Relaxed structures: Ge3SeTe2

A uniaxial stress strained Ge3SeTe2 along [100]. Positive strain is tensile. Indices refer to the conventional cell of the ordered crystal (Pmmn). On the tetragonal axes of the simpler crystal in which Se and Te aren't told apart, [100] is of the type <100>. The atoms and the rest of the lattice relaxed, so that the only stress is the imposed one.

Ge3SeTe2 (Pmmn), unstable to distortion according to a learned potential, relaxed in BEEF-vdW (VASP):
{"group": "Pmmn", "origin": 2, "cell": {"a": 4.245, "b": 12.706, "c": 6.205}, "sites": [["Ge", "2a", 0.25, 0.25, 0.1961], ["Ge", "4e", 0.25, 0.5896, 0.207], ["Se", "2a", 0.25, 0.25, 0.7843], ["Te", "4e", 0.25, 0.5783, 0.7503]]}

Ge3SeTe2 (Pmmn), -2.4% uniaxial strain along [100], relaxed in r2SCAN (VASP):
{"group": "Pmmn", "origin": 2, "cell": {"a": 4.057, "b": 12.57, "c": 5.972}, "sites": [["Ge", "2a", 0.25, 0.25, 0.1991], ["Ge", "4e", 0.25, 0.5897, 0.2343], ["Se", "2a", 0.25, 0.25, 0.7731], ["Te", "4e", 0.25, 0.5794, 0.7483]]}

Ge3SeTe2 (Pmmn), -2.4% uniaxial strain along [100], relaxed in PBEsol (GPAW):
{"group": "Pmmn", "origin": 2, "cell": {"a": 3.994, "b": 12.407, "c": 5.842}, "sites": [["Ge", "2a", 0.25, 0.25, 0.2132], ["Ge", "4e", 0.25, 0.5924, 0.2465], ["Se", "2a", 0.25, 0.25, 0.7616], ["Te", "4e", 0.25, 0.5794, 0.7478]]}

Ge3SeTe2 (Pmmn), -2.4% uniaxial strain along [100], relaxed in BEEF-vdW (VASP):
{"group": "Pmmn", "origin": 2, "cell": {"a": 4.143, "b": 12.837, "c": 6.194}, "sites": [["Ge", "2a", 0.25, 0.25, 0.1963], ["Ge", "4e", 0.25, 0.5897, 0.2085], ["Se", "2a", 0.25, 0.25, 0.7822], ["Te", "4e", 0.25, 0.5785, 0.7494]]}

Ge3SeTe2 (Pmmn), -1.2% uniaxial strain along [100], relaxed in r2SCAN (VASP):
{"group": "Pmmn", "origin": 2, "cell": {"a": 4.107, "b": 12.504, "c": 5.987}, "sites": [["Ge", "2a", 0.25, 0.25, 0.1985], ["Ge", "4e", 0.25, 0.5896, 0.23], ["Se", "2a", 0.25, 0.25, 0.7748], ["Te", "4e", 0.25, 0.5792, 0.7487]]}

Ge3SeTe2 (Pmmn), -1.2% uniaxial strain along [100], relaxed in PBEsol (GPAW):
{"group": "Pmmn", "origin": 2, "cell": {"a": 4.043, "b": 12.329, "c": 5.843}, "sites": [["Ge", "2a", 0.25, 0.25, 0.2127], ["Ge", "4e", 0.25, 0.5923, 0.2462], ["Se", "2a", 0.25, 0.25, 0.7619], ["Te", "4e", 0.25, 0.5793, 0.7479]]}

Ge3SeTe2 (Pmmn), -1.2% uniaxial strain along [100], relaxed in BEEF-vdW (VASP):
{"group": "Pmmn", "origin": 2, "cell": {"a": 4.194, "b": 12.769, "c": 6.2}, "sites": [["Ge", "2a", 0.25, 0.25, 0.1962], ["Ge", "4e", 0.25, 0.5897, 0.2079], ["Se", "2a", 0.25, 0.25, 0.7833], ["Te", "4e", 0.25, 0.5784, 0.7499]]}

Ge3SeTe2 (Pmmn), +1.2% uniaxial strain along [100], relaxed in r2SCAN (VASP):
{"group": "Pmmn", "origin": 2, "cell": {"a": 4.206, "b": 12.377, "c": 6.0}, "sites": [["Ge", "2a", 0.25, 0.25, 0.1974], ["Ge", "4e", 0.25, 0.5892, 0.2266], ["Se", "2a", 0.25, 0.25, 0.7768], ["Te", "4e", 0.25, 0.579, 0.7495]]}

Ge3SeTe2 (Pmmn), +1.2% uniaxial strain along [100], relaxed in PBEsol (GPAW):
{"group": "Pmmn", "origin": 2, "cell": {"a": 4.141, "b": 12.182, "c": 5.845}, "sites": [["Ge", "2a", 0.25, 0.25, 0.2115], ["Ge", "4e", 0.25, 0.5923, 0.2455], ["Se", "2a", 0.25, 0.25, 0.7626], ["Te", "4e", 0.25, 0.5792, 0.7479]]}

Ge3SeTe2 (Pmmn), +1.2% uniaxial strain along [100], relaxed in BEEF-vdW (VASP):
{"group": "Pmmn", "origin": 2, "cell": {"a": 4.296, "b": 12.644, "c": 6.214}, "sites": [["Ge", "2a", 0.25, 0.25, 0.1959], ["Ge", "4e", 0.25, 0.5895, 0.2058], ["Se", "2a", 0.25, 0.25, 0.7857], ["Te", "4e", 0.25, 0.5781, 0.7506]]}

Ge3SeTe2 (Pmmn), +2.4% uniaxial strain along [100], relaxed in r2SCAN (VASP) (doubtful):
{"group": "Pmmn", "origin": 2, "cell": {"a": 4.256, "b": 12.326, "c": 6.028}, "sites": [["Ge", "2a", 0.25, 0.25, 0.1972], ["Ge", "4e", 0.25, 0.5891, 0.2196], ["Se", "2a", 0.25, 0.25, 0.7803], ["Te", "4e", 0.25, 0.5786, 0.7497]]}

Ge3SeTe2 (Pmmn), +2.4% uniaxial strain along [100], relaxed in PBEsol (GPAW):
{"group": "Pmmn", "origin": 2, "cell": {"a": 4.19, "b": 12.112, "c": 5.845}, "sites": [["Ge", "2a", 0.25, 0.25, 0.2108], ["Ge", "4e", 0.25, 0.5923, 0.2451], ["Se", "2a", 0.25, 0.25, 0.763], ["Te", "4e", 0.25, 0.5791, 0.7479]]}

Ge3SeTe2 (Pmmn), +2.4% uniaxial strain along [100], relaxed in BEEF-vdW (VASP):
{"group": "Pmmn", "origin": 2, "cell": {"a": 4.347, "b": 12.586, "c": 6.22}, "sites": [["Ge", "2a", 0.25, 0.25, 0.1961], ["Ge", "4e", 0.25, 0.5894, 0.2049], ["Se", "2a", 0.25, 0.25, 0.7872], ["Te", "4e", 0.25, 0.5779, 0.751]]}

Ge3SeTe2 (Pmmn), +2.4% uniaxial strain along [100], other dimensions held, relaxed in r2SCAN (VASP):
{"group": "Pmmn", "origin": 2, "cell": {"a": 4.256, "b": 12.439, "c": 5.994}, "sites": [["Ge", "2a", 0.25, 0.25, 0.1972], ["Ge", "4e", 0.25, 0.5888, 0.2251], ["Se", "2a", 0.25, 0.25, 0.7781], ["Te", "4e", 0.25, 0.5787, 0.7499]]}

Ge3SeTe2 (Pmmn), +2.4% uniaxial strain along [100], other dimensions held, relaxed in PBEsol (GPAW):
{"group": "Pmmn", "origin": 2, "cell": {"a": 4.19, "b": 12.255, "c": 5.844}, "sites": [["Ge", "2a", 0.25, 0.25, 0.2105], ["Ge", "4e", 0.25, 0.592, 0.2448], ["Se", "2a", 0.25, 0.25, 0.7637], ["Te", "4e", 0.25, 0.5791, 0.7479]]}

Ge3SeTe2 (Pmmn), +2.4% uniaxial strain along [100], other dimensions held, relaxed in BEEF-vdW (VASP):
{"group": "Pmmn", "origin": 2, "cell": {"a": 4.347, "b": 12.705, "c": 6.207}, "sites": [["Ge", "2a", 0.25, 0.25, 0.1963], ["Ge", "4e", 0.25, 0.589, 0.2054], ["Se", "2a", 0.25, 0.25, 0.7875], ["Te", "4e", 0.25, 0.5778, 0.7513]]}
